Relaxed structures: Mo3Al8

In Mo3Al8, one Al atom in 24 (site 4 of 4) was replaced by Zn, Ga or Pb. All runs used one cell of 33 atoms, in which the atoms and the lattice relaxed.

Zn substituting for Al (site 4 of 4) in Mo3Al8 (C2/m), 1 in 24, relaxed in r2SCAN:
33
Lattice="4.5837 -5.4618 -0.0127 -4.5837 -5.4618 0.0127 1.9207 0 -9.8138" pbc="T T T"
Al -0.731 -7.274 -8.913
Al 3.819 -5.462 -8.935
Al -0.731 -3.649 -8.913
Zn 1.209 -5.462 -8.066
Al 1.213 -9.094 -8.049
Al 1.213 -1.83 -8.049
Al 3.097 -7.272 -7.112
Al -1.463 -5.462 -7.086
Al 3.097 -3.652 -7.112
Mo 4.992 -5.462 -6.468
Mo 0.399 -7.295 -6.431
Mo 0.399 -3.629 -6.431
Al 2.249 -9.095 -5.325
Al 2.23 -5.462 -5.328
Al 2.249 -1.829 -5.325
Al -0.333 -9.107 -4.497
Al -0.333 -5.462 -4.497
Al -0.333 -1.817 -4.497
Mo 1.51 -7.284 -3.357
Mo -3.073 -5.462 -3.352
Mo 1.51 -3.64 -3.357
Al -1.187 -7.284 -2.708
Al 3.389 -5.462 -2.726
Al -1.187 -3.64 -2.708
Al 0.715 -9.11 -1.762
Al 0.714 -5.462 -1.754
Al 0.715 -1.814 -1.762
Al 2.67 -7.285 -0.887
Al -1.902 -5.462 -0.873
Al 2.67 -3.639 -0.887
Mo 0.008 -7.298 -0.02
Mo -4.577 -5.462 0.013
Mo 0.008 -3.625 -0.02

Zn substituting for Al (site 4 of 4) in Mo3Al8 (C2/m), 1 in 24, relaxed in PBEsol:
33
Lattice="4.5782 -5.447 -0.01 -4.5782 -5.447 0.01 1.9125 0 -9.7997" pbc="T T T"
Al -0.734 -7.253 -8.901
Al 3.807 -5.447 -8.92
Al -0.734 -3.641 -8.901
Zn 1.202 -5.447 -8.059
Al 1.208 -9.071 -8.041
Al 1.208 -1.823 -8.041
Al 3.088 -7.251 -7.101
Al -1.464 -5.447 -7.076
Al 3.088 -3.643 -7.101
Mo 4.985 -5.447 -6.454
Mo 0.398 -7.274 -6.422
Mo 0.398 -3.62 -6.422
Al 2.241 -9.07 -5.315
Al 2.221 -5.447 -5.32
Al 2.241 -1.824 -5.315
Al -0.333 -9.081 -4.493
Al -0.334 -5.447 -4.492
Al -0.333 -1.813 -4.493
Mo 1.503 -7.264 -3.352
Mo -3.074 -5.447 -3.351
Mo 1.503 -3.63 -3.352
Al -1.187 -7.265 -2.706
Al 3.383 -5.447 -2.723
Al -1.187 -3.629 -2.706
Al 0.713 -9.086 -1.757
Al 0.713 -1.808 -1.757
Al 0.71 -5.447 -1.749
Al 2.666 -7.265 -0.884
Al -1.899 -5.447 -0.871
Al 2.666 -3.629 -0.884
Mo 0.008 -7.278 -0.018
Mo -4.571 -5.447 0.01
Mo 0.008 -3.616 -0.018

Zn substituting for Al (site 4 of 4) in Mo3Al8 (C2/m), 1 in 24, relaxed in HSE06:
33
Lattice="4.584 -5.4379 -0.0077 -4.584 -5.4379 0.0077 1.9101 0 -9.8144" pbc="T T T"
Al -0.742 -7.244 -8.916
Al 3.812 -5.438 -8.934
Al -0.742 -3.632 -8.916
Al 1.207 -9.053 -8.054
Zn 1.206 -5.438 -8.068
Al 1.207 -1.823 -8.054
Al 3.099 -7.241 -7.1
Al -1.463 -5.438 -7.08
Al 3.099 -3.635 -7.1
Mo 4.99 -5.438 -6.475
Mo 0.393 -7.267 -6.437
Mo 0.393 -3.609 -6.437
Al 2.232 -9.055 -5.318
Al 2.21 -5.438 -5.322
Al 2.232 -1.821 -5.318
Al -0.326 -9.067 -4.504
Al -0.328 -5.438 -4.503
Al -0.326 -1.809 -4.504
Mo 1.502 -7.252 -3.347
Mo -3.082 -5.438 -3.347
Mo 1.502 -3.624 -3.347
Al -1.198 -7.252 -2.718
Al 3.378 -5.438 -2.733
Al -1.198 -3.623 -2.718
Al 0.712 -9.07 -1.759
Al 0.711 -5.438 -1.75
Al 0.712 -1.806 -1.759
Al 2.669 -7.253 -0.887
Al -1.903 -5.438 -0.877
Al 2.669 -3.623 -0.887
Mo 0.009 -7.269 -0.024
Mo -4.576 -5.438 0.008
Mo 0.009 -3.606 -0.024

Ga substituting for Al (site 4 of 4) in Mo3Al8 (C2/m), 1 in 24, relaxed in r2SCAN:
33
Lattice="4.5896 -5.4473 0.0022 -4.5896 -5.4473 -0.0022 1.8912 0 -9.8493" pbc="T T T"
Al -0.785 -7.266 -8.965
Al 3.814 -5.447 -8.957
Al -0.785 -3.629 -8.965
Al 1.187 -9.077 -8.082
Ga 1.184 -5.447 -8.092
Al 1.187 -1.818 -8.082
Al 3.083 -7.264 -7.107
Al -1.522 -5.447 -7.113
Al 3.083 -3.63 -7.107
Mo 0.383 -7.258 -6.499
Mo 4.969 -5.447 -6.492
Mo 0.383 -3.637 -6.499
Al 2.235 -9.075 -5.335
Al 2.245 -5.447 -5.324
Al 2.235 -1.82 -5.335
Al -0.341 -9.077 -4.511
Al -0.341 -5.447 -4.517
Al -0.341 -1.818 -4.511
Mo 1.513 -7.264 -3.351
Mo -3.076 -5.447 -3.358
Mo 1.513 -3.631 -3.351
Al -1.186 -7.262 -2.737
Al 3.403 -5.447 -2.732
Al -1.186 -3.632 -2.737
Al 0.7 -9.08 -1.77
Al 0.703 -5.447 -1.765
Al 0.7 -1.815 -1.77
Al 2.669 -7.264 -0.887
Al -1.926 -5.447 -0.896
Al 2.669 -3.63 -0.887
Mo -0.002 -7.261 -0.001
Mo -4.588 -5.447 -0.004
Mo -0.002 -3.634 -0.001

Ga substituting for Al (site 4 of 4) in Mo3Al8 (C2/m), 1 in 24, relaxed in PBEsol:
33
Lattice="4.5847 -5.4349 0.0046 -4.5847 -5.4349 -0.0046 1.884 0 -9.8307" pbc="T T T"
Al -0.789 -7.248 -8.949
Al 3.804 -5.435 -8.939
Al -0.789 -3.622 -8.949
Al 1.18 -9.056 -8.07
Ga 1.178 -5.435 -8.08
Al 1.18 -1.814 -8.07
Al 3.076 -7.247 -7.093
Al -1.522 -5.435 -7.102
Al 3.076 -3.623 -7.093
Mo 0.381 -7.24 -6.484
Mo 4.962 -5.435 -6.474
Mo 0.381 -3.629 -6.484
Al 2.228 -9.054 -5.323
Al 2.237 -5.435 -5.314
Al 2.228 -1.815 -5.323
Al -0.34 -9.056 -4.505
Al -0.341 -5.435 -4.511
Al -0.34 -1.814 -4.505
Mo -3.077 -5.435 -3.357
Mo 1.508 -7.248 -3.348
Mo 1.508 -3.622 -3.348
Al -1.187 -7.246 -2.733
Al 3.397 -5.435 -2.726
Al -1.187 -3.624 -2.733
Al 0.7 -9.059 -1.764
Al 0.702 -5.435 -1.759
Al 0.7 -1.81 -1.764
Al 2.666 -7.248 -0.884
Al -1.923 -5.435 -0.895
Al 2.666 -3.622 -0.884
Mo -0.002 -7.244 0
Mo -0.002 -3.625 0
Mo 0.001 0 -0.001

Ga substituting for Al (site 4 of 4) in Mo3Al8 (C2/m), 1 in 24, relaxed in HSE06:
33
Lattice="4.5876 -5.4197 0.0094 -4.5876 -5.4197 -0.0094 1.8748 0 -9.8564" pbc="T T T"
Al -0.799 -7.229 -8.975
Al 3.798 -5.42 -8.961
Al -0.799 -3.61 -8.975
Al 1.174 -9.031 -8.092
Ga 1.172 -5.42 -8.102
Al 1.174 -1.809 -8.092
Al 3.076 -7.228 -7.098
Al -1.526 -5.42 -7.113
Al 3.076 -3.612 -7.098
Mo 0.374 -7.223 -6.514
Mo 4.958 -5.42 -6.502
Mo 0.374 -3.616 -6.514
Al 2.215 -9.029 -5.332
Al 2.224 -5.42 -5.321
Al 2.215 -1.81 -5.332
Al -0.338 -9.031 -4.521
Al -0.338 -5.42 -4.527
Al -0.338 -1.808 -4.521
Mo -3.083 -5.42 -3.356
Mo 1.505 -7.227 -3.343
Mo 1.505 -3.613 -3.343
Al -1.195 -7.225 -2.752
Al -1.195 -3.614 -2.752
Al 3.392 -5.42 -2.74
Al 0.698 -9.034 -1.768
Al 0.7 -5.42 -1.762
Al 0.698 -1.805 -1.768
Al 2.666 -7.228 -0.885
Al -1.926 -5.42 -0.9
Al 2.666 -3.612 -0.885
Mo -0.002 -7.226 -0.002
Mo -4.586 -5.42 -0.011
Mo -0.002 -3.614 -0.002

Pb substituting for Al (site 4 of 4) in Mo3Al8 (C2/m), 1 in 24, relaxed in r2SCAN:
33
Lattice="4.6159 -5.4565 -0.0115 -4.6159 -5.4565 0.0115 1.9316 0 -10.0124" pbc="T T T"
Al -0.81 -7.324 -9.137
Al 3.945 -5.457 -9.146
Al -0.81 -3.589 -9.137
Al 1.216 -9.058 -8.215
Pb 1.244 -5.457 -8.239
Al 1.216 -1.855 -8.215
Al 3.152 -7.307 -7.152
Al -1.566 -5.457 -7.195
Al 3.152 -3.606 -7.152
Mo 4.997 -5.457 -6.611
Mo 0.349 -7.304 -6.519
Mo 0.349 -3.609 -6.519
Al 2.249 -9.091 -5.399
Al 2.249 -1.822 -5.399
Al 2.279 -5.457 -5.34
Al -0.331 -9.102 -4.555
Al -0.342 -5.457 -4.564
Al -0.331 -1.811 -4.555
Mo 1.533 -7.279 -3.407
Mo -3.079 -5.457 -3.415
Mo 1.533 -3.634 -3.407
Al -1.176 -7.28 -2.777
Al 3.426 -5.457 -2.778
Al -1.176 -3.633 -2.777
Al 0.711 -9.116 -1.837
Al 0.724 -5.457 -1.831
Al 0.711 -1.797 -1.837
Al -1.938 -5.457 -0.954
Al 2.705 -7.285 -0.938
Al 2.705 -3.628 -0.938
Mo 0.034 -7.305 -0.114
Mo 0.034 -3.608 -0.114
Mo -4.596 -5.457 0.001

Pb substituting for Al (site 4 of 4) in Mo3Al8 (C2/m), 1 in 24, relaxed in PBEsol:
33
Lattice="4.6113 -5.4399 -0.0101 -4.6113 -5.4399 0.0101 1.9269 0 -9.9964" pbc="T T T"
Al -0.812 -7.3 -9.121
Al 3.937 -5.44 -9.129
Al -0.812 -3.58 -9.121
Al 1.211 -9.027 -8.206
Pb 1.237 -5.44 -8.23
Al 1.211 -1.853 -8.206
Al -1.564 -5.44 -7.186
Al 3.146 -7.281 -7.139
Al 3.146 -3.598 -7.139
Mo 4.996 -5.44 -6.597
Mo 0.348 -7.281 -6.503
Mo 0.348 -3.599 -6.503
Al 2.243 -9.064 -5.389
Al 2.243 -1.816 -5.389
Al 2.267 -5.44 -5.333
Al -0.342 -5.44 -4.558
Al -0.329 -9.076 -4.548
Al -0.329 -1.804 -4.548
Mo 1.528 -7.257 -3.405
Mo -3.079 -5.44 -3.415
Mo 1.528 -3.623 -3.405
Al -1.176 -7.259 -2.773
Al 3.42 -5.44 -2.774
Al -1.176 -3.621 -2.773
Al 0.714 -9.09 -1.831
Al 0.727 -5.44 -1.825
Al 0.714 -1.79 -1.831
Al -1.934 -5.44 -0.952
Al 2.703 -7.264 -0.935
Al 2.703 -3.616 -0.935
Mo 0.035 -7.283 -0.117
Mo 0.035 -3.597 -0.117
Mo -4.592 -5.44 0

Pb substituting for Al (site 4 of 4) in Mo3Al8 (C2/m), 1 in 24, relaxed in HSE06:
33
Lattice="4.6128 -5.4256 -0.0038 -4.6128 -5.4256 0.0038 1.9137 0 -10.0219" pbc="T T T"
Al -0.829 -7.283 -9.152
Al 3.927 -5.426 -9.152
Al -0.829 -3.569 -9.152
Pb 1.236 -5.426 -8.251
Al 1.202 -9.004 -8.225
Al 1.202 -1.847 -8.225
Al -1.571 -5.426 -7.198
Al 3.144 -7.265 -7.138
Al 3.144 -3.586 -7.138
Mo 4.985 -5.426 -6.621
Mo 0.339 -7.26 -6.537
Mo 0.339 -3.592 -6.537
Al 2.228 -9.041 -5.396
Al 2.228 -1.81 -5.396
Al 2.255 -5.426 -5.337
Al -0.327 -9.048 -4.564
Al -0.34 -5.426 -4.575
Al -0.327 -1.803 -4.564
Mo 1.526 -7.238 -3.401
Mo -3.085 -5.426 -3.416
Mo 1.526 -3.613 -3.401
Al -1.184 -7.238 -2.79
Al 3.414 -5.426 -2.788
Al -1.184 -3.613 -2.79
Al 0.707 -9.065 -1.836
Al 0.722 -5.426 -1.833
Al 0.707 -1.786 -1.836
Al -1.936 -5.426 -0.956
Al 2.702 -7.245 -0.936
Al 2.702 -3.607 -0.936
Mo 0.031 -7.261 -0.119
Mo 0.031 -3.59 -0.119
Mo -4.594 -5.426 -0.008
